Relaxed structures: MgZnO2

In MgZnO2, one Mg atom in 8 was replaced by Cu, In or Sb. All runs used one cell of 32 atoms, in which the atoms and the lattice relaxed.

Cu substituting for Mg in MgZnO2 (P4/mmm), 1 in 8, spin-polarized, relaxed in PBEsol (VASP):
{"group": "I4/mmm", "cell": {"a": 8.542, "c": 8.399}, "sites": [["Cu", "2a", 0, 0, 0], ["Mg", "2b", 0, 0, 0.5], ["Mg", "4c", 0, 0.5, 0], ["Mg", "8h", 0.2488, 0.2488, 0], ["O", "4d", 0, 0.5, 0.25], ["O", "4e", 0, 0, 0.2388], ["O", "8f", 0.25, 0.25, 0.25], ["O", "8i", 0, 0.2582, 0], ["O", "8j", 0, 0.2464, 0.5], ["Zn", "16n", 0, 0.2509, 0.2491]]}

In substituting for Mg in MgZnO2 (P4/mmm), 1 in 8, relaxed in PBEsol (VASP):
{"group": "I4/mmm", "cell": {"a": 8.601, "c": 8.602}, "sites": [["In", "2a", 0, 0, 0], ["Mg", "2b", 0, 0, 0.5], ["Mg", "4c", 0, 0.5, 0], ["Mg", "8h", 0.2468, 0.2468, 0.5], ["O", "4d", 0, 0.5, 0.25], ["O", "4e", 0, 0, 0.2557], ["O", "8f", 0.25, 0.25, 0.25], ["O", "8i", 0, 0.2561, 0], ["O", "8j", 0, 0.2498, 0.5], ["Zn", "16n", 0, 0.2535, 0.2539]]}

Sb substituting for Mg in MgZnO2 (P4/mmm), 1 in 8, relaxed in PBEsol (VASP):
{"group": "I4/mmm", "cell": {"a": 8.655, "c": 8.658}, "sites": [["Mg", "2b", 0, 0, 0.5], ["Mg", "4c", 0, 0.5, 0], ["Mg", "8h", 0.2447, 0.2447, 0.5], ["O", "4d", 0, 0.5, 0.25], ["O", "4e", 0, 0, 0.2632], ["O", "8f", 0.25, 0.25, 0.25], ["O", "8i", 0, 0.2632, 0], ["O", "8j", 0, 0.2495, 0.5], ["Sb", "2a", 0, 0, 0], ["Zn", "16n", 0, 0.2551, 0.2555]]}
